Crystal record: NbZr2Ru4Ge2Si2 (Immm)

NbZr2Ru4Ge2Si2 was built from HfZr2Ni4Ge2Si2 (Immm) by replacing Ni by Ru, then replacing Hf by Nb.

How was it computed?
Structure relaxed by r2SCAN in our DFT code. Relaxed separately: the hybrid HSE06 (our DFT code), PBEsol (our DFT code) and the machine-learned potential PET-OMAD-S.

Computing times, on virtual CPUs of a shared AMD EPYC server
Method | k-points | One run
r2SCAN (our DFT code) | 8×8×8 | 2.5 min on 1 CPU
r2SCAN (VASP) | 8×8×8 | not given
PBEsol (our DFT code) | 8×8×8 | 91 s on 1 CPU
r2SCAN+D3(BJ) (our DFT code) | 8×8×8 | 1.8 min on 1 CPU
r2SCAN-L (VASP) | 8×8×8 | not given
HSE06 (our DFT code) | 8×8×8 | 59 s on 16 CPUs
HISS (our DFT code) | 8×8×8 | 64 s on 16 CPUs
PET-OMAD-S | n/a | under 1 s on 1 CPU
One run is the wall time to compute the 11-atom cell from scratch, at fixed geometry with those k-points, plus any analysis of its bands, orbitals and charges, which differs between methods.

HSE06 tends to make a metal's bands too wide and its moments too large, so a GGA is often nearer to measurement. The density of states is a broadened average over interpolated bands, and can be 20% or more from the value at the Fermi level itself.

What does the calculation predict?
Property | Method and value
Formation energy (eV/atom) | r2SCAN gives −0.684, HSE06 gives −0.789, PBEsol gives −0.673, PET-OMAD-S gives −0.680
Volume per atom (Å³) | r2SCAN gives 15.71, HSE06 gives 15.52, PBEsol gives 15.46, PET-OMAD-S gives 15.47
Bulk modulus (GPa) | PBEsol gives 205, PET-OMAD-S gives 190
Density of states within 0.4 eV of E_F (states/eV per atom) | r2SCAN gives 0.52, HSE06 gives 0.34, PBEsol gives 0.58
Shear modulus (GPa) | PBEsol gives 90, PET-OMAD-S gives 81
Debye temperature from elasticity (K) | PBEsol gives 432, PET-OMAD-S gives 411
Highest phonon at Γ (cm⁻¹) | PBEsol gives 444, PET-OMAD-S gives 439

It has no band gap in r2SCAN. It has none in HSE06 or HISS either.

What is known of its stability?
At 0 K, PBEsol finds no imaginary vibration at the zone centre.

Where are the atoms?
{"space_group": "Immm (No. 71)", "abc_angstrom": [3.854, 6.739, 13.31], "angles": [90, 90, 90], "sites": [["Si", "4i", 0, 0, 0.2131], ["Ru", "8l", 0, 0.2993, 0.3238], ["Ge", "4h", 0, 0.211, 0.5], ["Zr", "4j", 0, 0.5, 0.1263], ["Nb", "2a", 0, 0, 0]]}